Relaxed structures: PdTe2

The crystal structure of PdTe2 was changed from pyrite to trigonal prismatic (2H), Pbca or octahedral (1T). The composition was held, and the atoms and the lattice relaxed within each structure's symmetry.

PdTe2 (P63/mmc), relaxed in rev-vdW-DF2 (VASP):
{"group": "P6_3/mmc", "cell": {"a": 3.875, "c": 11.862}, "sites": [["Pd", "2c", "1/3", "2/3", 0.25], ["Te", "4f", "1/3", "2/3", 0.6176]]}

PdTe2 (Pbca), relaxed in rev-vdW-DF2 (VASP):
{"group": "Pbca", "cell": {"a": 6.626, "b": 6.686, "c": 6.634}, "sites": [["Pd", "4a", 0, 0, 0], ["Te", "8c", 0.1313, 0.1314, 0.3689]]}
